Rb3YI6 (R-3)

This crystal was built from Rb3ScBr6 (R-3) by replacing Sc by Y, then replacing Br by I.

How was it computed?
r2SCAN: meta-GGA DFT (our DFT code), gave the structure
HSE06: hybrid DFT (our DFT code), relaxed for itself
PBEsol: plane-wave DFT (our DFT code), relaxed for itself

Computing times, on virtual CPUs of a shared AMD EPYC server
Method | k-points | One run
r2SCAN (our DFT code) | 4×4×4 | 89 s on 1 CPU
PBEsol (our DFT code) | 4×4×4 | 42 s on 1 CPU
r2SCAN+rVV10 (our DFT code) | 4×4×4 | 34 s on 2 CPUs
HSE03 (our DFT code) | 2×2×2 | 60 s on 2 CPUs
HSE06 (our DFT code) | 2×2×2 | 63 s on 2 CPUs
One run is the wall time to compute the 10-atom cell from scratch, at fixed geometry with those k-points, plus any analysis of its bands, orbitals and charges, which differs between methods. Semilocal runs correct the energies, forces and stresses of HSE03 (our DFT code) and HSE06 (our DFT code) for a coarse k-mesh, and a single run's time leaves them out.

Spin-orbit coupling is left out of the properties listed below, though the crystal holds I. The formation energy's elemental references include the I2 molecule. The HSE06 k-mesh is coarse, which can put its gap about 0.05 eV off.

What does the calculation predict?
Property | r2SCAN | HSE06 | PBEsol
Band gap (eV) | 3.97 | 4.64 | 3.48
Formation energy (eV/atom) | −1.845 | −1.730 | −1.651
Volume per atom (Å³) | 51.42 | 52.38 | 49.28
Mean static permittivity | 5.8 | n/a | 6.2
Bulk modulus (GPa) | n/a | 9 | 9
Harmonic-mean hole mass (m_e) | n/a | n/a | 0.92

In r2SCAN the gap is direct; the valence edge is mainly I p; the conduction edge is mainly Y d. Local-orbital LDA in the program SIESTA disagrees on the volume per atom, giving 44.55 Å³.

What is known of its stability?
At 0 K, r2SCAN finds no imaginary vibration at the zone centre.

Where are the atoms?
The crystal is trigonal (R-3). Its primitive cell in extended XYZ format, in Å:
10
Lattice="4.5939 2.6523 7.0342 -4.5939 2.6523 7.0342 0 -5.3046 7.0342" pbc="T T T"
Y 0 0 10.551
I -0.964 2.284 12.311
I 0.964 -2.284 8.792
I -1.496 -1.977 12.311
I 1.496 1.977 8.792
I 2.46 -0.307 12.311
I -2.46 0.307 8.792
Rb 0 0 0
Rb 0 0 5.881
Rb 0 0 15.221

Rb has 6 I at 3.63 to 3.82 Å; Y has 6 I at 3.04 Å.